SrBaHfSnO6 (P4mm)

SrBaHfSnO6 was modelled from SrCaHf2O6 (P4/mmm; itself made from SrTiO3 by substitution) by replacing Ca by Ba, then making a 1 + 1 superlattice of Hf and Sn (001) planes.

Method
VASP relaxed the cell in LDA, with PBE PAW potentials (O, Sr_sv, Sn_d, Ba_sv_GW, Hf_pv), a 520 eV cutoff, Gaussian smearing of 0.02 eV. That geometry also served for the hybrid HSE06@PBE (GPAW). A copy was also relaxed with the machine-learned potential MACE-MPA-0.

Computing times, on virtual CPUs of a shared server
Method | k-points | One run
LDA (VASP) | 7×7×3 | not given
MS2 (VASP) | 7×7×3 | not given
HSE06@PBE (GPAW) | 4×4×2 | 3 min on 4 CPUs
MACE-MPA-0 | n/a | under 1 s on 1 CPU
One run is the wall time to compute the 10-atom cell from scratch, at fixed geometry with those k-points, plus any analysis of its bands, orbitals and charges, which differs between methods.

A machine-learned potential finds that this structure, once disturbed, distorts and gains at least 7 meV per atom.

Properties
Property | Method and value
Band gap (eV) | LDA gives 2.82, HSE06@PBE gives 4.59
Formation energy (eV/atom) | LDA gives −3.220, MACE-MPA-0 gives −2.934
Volume per atom (Å³) | LDA gives 13.52, MACE-MPA-0 gives 14.37
Bulk modulus (GPa) | MACE-MPA-0 gives 146
Harmonic-mean electron mass (m_e) | LDA gives 0.330

In LDA the gap is indirect; the valence edge is mainly O p; the conduction edge is mainly Sn s and O s.

Stability
At 0 K, MACE-MPA-0 finds it unstable, with imaginary vibration in a supercell of 40 atoms (down to 117i cm⁻¹).

Structure
The crystal is tetragonal, P4mm (No. 99), with a = 4.084 Å, c = 8.109 Å. Its sites are O 2c (0, 1/2, 0.259), 1b (1/2, 1/2, 0.001), 2c (0, 1/2, 0.746), 1b (1/2, 1/2, 0.499); Ba 1a (0, 0, 0.000); Sr 1a (0, 0, 0.495); Sn 1b (1/2, 1/2, 0.251); Hf 1b (1/2, 1/2, 0.746). Hf has 6 O at 2.00 to 2.07 Å; Sn has 6 O at 2.01 to 2.04 Å.